Relaxed structures: ZrSi2O6

In ZrSi2O6, every Zr atom was replaced by Ge, Sn or Hf. Each began in the structure of ZrSi2O6, and the atoms and the lattice relaxed within its symmetry.

GeSi2O6 (C2), held on the lattice of ZrSi2O6, relaxed in PBEsol (VASP):
{"group": "C2", "cell": {"a": 9.922, "b": 4.904, "c": 5.811, "beta": 92.25}, "sites": [["Ge", "2a", 0, 0.5172, 0], ["O", "4c", 0.1103, 0.7052, 0.8246], ["O", "4c", 0.1164, 0.3209, 0.1678], ["O", "4c", 0.216, 0.971, 0.4722], ["Si", "4c", 0.2475, 0.7443, 0.6725]]}
